Orthorhombic Y3CoB7 from first principles

The starting structure is that of Y3FeB7 (Cmcm), with Fe replaced by Co.

VASP relaxed the atoms and the lattice in PBE, with PBE PAW potentials (B, Co, Y_sv), a 520 eV cutoff, Gaussian smearing of 0.1 eV and 8×8×3 k-points along the computed cell's own vectors. The spins are collinear and spin–orbit coupling is left out, so no moment has an orbital part. An atom's moment is the part within a sphere round it, so the atoms' moments needn't add up to the cell's.

Computing times, on virtual CPUs of a shared Intel Xeon server
Method | k-points | Work | Runs | Total CPU time
PBE (VASP) | 8×8×3 | 1 cell of 22 atoms, relaxed | 3 | 1.8 h
A total includes any relaxation, mostly from another method's geometry, and further runs for band edges, spin states, other properties or references, whose cells and meshes can differ.

The PBE formation energy is against the pure elements, each relaxed by the same method, and has no fitted corrections. In a test on known compounds, such values lay typically 0.05 eV per atom from measured enthalpies, and over 0.18 in one case of ten. It doesn't show whether the crystal is stable against other compounds.

The crystal is orthorhombic (Cmcm). Its 22-atom cell in JSON:
{"lattice_angstrom": [[-3.4025, 0.0, 0.0], [-1.7012, 7.8645, 0.0], [0.0, 0.0, -9.3273]], "species": ["B", "B", "B", "B", "B", "B", "B", "B", "B", "B", "B", "B", "B", "B", "Co", "Co", "Y", "Y", "Y", "Y", "Y", "Y"], "fractional": [[0.539, 0.922, 0.25], [0.461, 0.078, 0.75], [0.5218, 0.9565, 0.5977], [0.4782, 0.0435, 0.4023], [0.4782, 0.0435, 0.0977], [0.5218, 0.9565, 0.9023], [0.6301, 0.7398, 0.653], [0.3699, 0.2602, 0.347], [0.7277, 0.5446, 0.5329], [0.2723, 0.4554, 0.4671], [0.2723, 0.4554, 0.0329], [0.7277, 0.5446, 0.9671], [0.6301, 0.7398, 0.847], [0.3699, 0.2602, 0.153], [0.9459, 0.1082, 0.25], [0.0541, 0.8918, 0.75], [0.7564, 0.4871, 0.25], [0.2436, 0.5129, 0.75], [0.8947, 0.2105, 0.939], [0.1053, 0.7895, 0.061], [0.1053, 0.7895, 0.439], [0.8947, 0.2105, 0.561]]}

Spin moments in μB, in the same order of atoms:
PBE: 0.00 0.00 0.00 0.00 0.00 0.00 0.00 0.00 0.00 0.00 0.00 0.00 0.00 0.00 0.00 0.00 0.00 0.00 0.00 0.00 0.00 0.00

Net spin moment of the 22-atom cell: PBE gives 0.00 μB
Formation energy: PBE gives −0.574 eV/atom
Volume: PBE gives 11.34 Å³ per atom

In PBE the state given has no atom with a moment of 0.1 μB or more, and no gap or one of under 0.1 eV. Its spins started with sizes of 2.5 μB on Co. The crystal was first relaxed from a start with parallel spins, and one other pattern of signs was then tried at that geometry. That ended with much the same moments as the first. An order that wasn't tried may lie lower. The relaxation kept the symmetry of the atoms and their starting spins. Any distortions of under 0.02 Å were then averaged out.